Relaxed structures: PdAgSn4

In PdAgSn4, a fraction x of the Ag atoms was replaced by Cu. Every composition used one cell of 12 atoms with 2 of these sites, and the atoms and the lattice relaxed.

PdAgSn4 (P4/mmm), relaxed in rev-vdW-DF2 (CP2K):
{"group": "P4/mmm", "cell": {"a": 4.759, "c": 6.795}, "sites": [["Ag", "1d", 0.5, 0.5, 0.5], ["Pd", "1a", 0, 0, 0], ["Sn", "4i", 0, 0.5, 0.2396]]}

Pd2CuAgSn8 (I4/mmm), relaxed in PBEsol (our DFT code):
{"group": "I4/mmm", "cell": {"a": 6.502, "c": 12.928}, "sites": [["Ag", "2a", 0, 0, 0], ["Cu", "2b", 0, 0, 0.5], ["Pd", "4d", 0, 0.5, 0.25], ["Sn", "16m", 0.2433, 0.2433, 0.3737]]}

Pd2CuAgSn8 (I4/mmm), relaxed in HSE06 (our DFT code):
{"group": "I4/mmm", "cell": {"a": 6.543, "c": 13.057}, "sites": [["Ag", "2a", 0, 0, 0], ["Cu", "2b", 0, 0, 0.5], ["Pd", "4d", 0, 0.5, 0.25], ["Sn", "16m", 0.243, 0.243, 0.3731]]}

Pd2CuAgSn8 (I4/mmm), relaxed in rev-vdW-DF2 (CP2K):
{"group": "I4/mmm", "cell": {"a": 6.696, "c": 13.273}, "sites": [["Ag", "2a", 0, 0, 0], ["Cu", "2b", 0, 0, 0.5], ["Pd", "4d", 0, 0.5, 0.25], ["Sn", "16m", 0.2432, 0.2432, 0.3732]]}
